Computed properties of Mo2SeTe3 (P2/m)

The starting structure is that of MoTe2 (P6_3/mmc), with 1/4 of the Te replaced by Se in one ordered arrangement.

Method
The geometry is from r2SCAN+rVV10 (our DFT code, 500 eV cutoff) under symmetry constraints. Single-point runs followed with the hybrid HSE06 (our DFT code). Values from rVV10 (our DFT code) follow a separate relaxation.

Computing times, on virtual CPUs of a shared AMD EPYC server
Method | k-points | One run
r2SCAN+rVV10 (our DFT code) | 4×7×2 | 48 s on 2 CPUs
r2SCAN+rVV10 (VASP) | 4×7×2 | not given
rVV10 (our DFT code) | 4×7×2 | 61 s on 1 CPU
MS-PBEl (VASP) | 4×7×2 | not given
r2SCAN (VASP) | 4×7×2 | not given
HSE06 (our DFT code) | 3×5×2 | 82 s on 2 CPUs
HSE12 (VASP) | 2×4×1 | not given
One run is the wall time to compute the 12-atom cell from scratch, at fixed geometry with those k-points, plus any analysis of its bands, orbitals and charges, which differs between methods. Semilocal runs correct the energies, forces and stresses of HSE06 (our DFT code) for a coarse k-mesh, and a single run's time leaves them out.

Spin-orbit coupling is left out of the properties listed below, though the crystal holds Te. The HSE06 k-mesh is coarse, which can put its gap about 0.05 eV off.

Structure
data_Mo2SeTe3
_symmetry_space_group_name_H-M 'P2/m'
_symmetry_Int_Tables_number 10
_cell_length_a 6.023
_cell_length_b 3.481
_cell_length_c 13.99
_cell_angle_alpha 90
_cell_angle_beta 91.01
_cell_angle_gamma 90
loop_
_atom_site_label
_atom_site_fract_x
_atom_site_fract_y
_atom_site_fract_z
Se1 0.3177 0.5 0.1297
Mo1 0.1612 0 0.2432
Mo2 0.6499 0.5 0.2434
Te1 0.1713 0 0.6284
Te2 0.3263 0.5 0.3758
Te3 0.8168 0 0.1137

Properties
Property | Method and value
Band gap (eV) | r2SCAN+rVV10 gives 0.74, HSE06 gives 1.08, rVV10 gives 0.56
Formation energy (eV/atom) | r2SCAN+rVV10 gives −0.405, rVV10 gives −0.271
Volume per atom (Å³) | r2SCAN+rVV10 gives 24.44, rVV10 gives 25.28
Bulk modulus (GPa) | rVV10 gives 42
Harmonic-mean electron mass (m_e) | r2SCAN+rVV10 gives 0.570, HSE06 gives 0.529, rVV10 gives 0.589
Harmonic-mean hole mass (m_e) | r2SCAN+rVV10 gives 2.00, HSE06 gives 1.75, rVV10 gives 2.13

In r2SCAN+rVV10 the gap is indirect; the conduction edge is mainly Mo d.

Stability
At 0 K, rVV10 finds no imaginary vibration at the zone centre.